Relaxed structures: Nb2Cr2CN

In Nb2Cr2CN, one Cr atom in 8 (next to 1 C) was replaced by Al, Ti or Fe. All runs used one cell of 24 atoms, in which the atoms and the lattice relaxed.

Al substituting for Cr (next to 1 C) in Nb2Cr2CN (P4mm), 1 in 8, spin-polarized, relaxed in PBEsol (VASP):
{"group": "I4mm", "cell": {"a": 6.103, "c": 14.442}, "sites": [["Al", "2a", 0, 0, 0.5366], ["C", "2a", 0, 0, 0.1807], ["C", "2a", 0, 0, 0.68], ["C", "4b", 0, 0.5, 0.1775], ["Cr", "2a", 0, 0, 0.0421], ["Cr", "4b", 0, 0.5, 0.039], ["Cr", "8c", 0.2398, 0.2398, 0.9585], ["N", "8c", 0.25, 0.25, 0.8228], ["Nb", "2a", 0, 0, 0.3336], ["Nb", "2a", 0, 0, 0.8337], ["Nb", "4b", 0, 0.5, 0.3328], ["Nb", "8c", 0.2492, 0.2492, 0.1674]]}

Ti substituting for Cr (next to 1 C) in Nb2Cr2CN (P4mm), 1 in 8, relaxed in PBEsol (VASP):
{"group": "I4mm", "cell": {"a": 6.11, "c": 14.465}, "sites": [["C", "2a", 0, 0, 0.1791], ["C", "2a", 0, 0, 0.6806], ["C", "4b", 0, 0.5, 0.1773], ["Cr", "2a", 0, 0, 0.0412], ["Cr", "4b", 0, 0.5, 0.0388], ["Cr", "8c", 0.2417, 0.2417, 0.9588], ["N", "8c", 0.25, 0.25, 0.323], ["Nb", "2a", 0, 0, 0.3323], ["Nb", "2a", 0, 0, 0.8344], ["Nb", "4b", 0, 0.5, 0.3334], ["Nb", "8c", 0.2493, 0.2493, 0.1679], ["Ti", "2a", 0, 0, 0.5345]]}

Fe substituting for Cr (next to 1 C) in Nb2Cr2CN (P4mm), 1 in 8, spin-polarized, relaxed in PBEsol (VASP):
{"group": "I4mm", "cell": {"a": 6.071, "c": 14.408}, "sites": [["C", "2a", 0, 0, 0.1783], ["C", "2a", 0, 0, 0.6784], ["C", "4b", 0, 0.5, 0.1773], ["Cr", "2a", 0, 0, 0.0388], ["Cr", "4b", 0, 0.5, 0.039], ["Cr", "8c", 0.2487, 0.2487, 0.959], ["Fe", "2a", 0, 0, 0.5444], ["N", "8c", 0.2498, 0.2498, 0.3224], ["Nb", "2a", 0, 0, 0.3359], ["Nb", "2a", 0, 0, 0.8331], ["Nb", "4b", 0, 0.5, 0.3332], ["Nb", "8c", 0.2497, 0.2497, 0.6666]]}
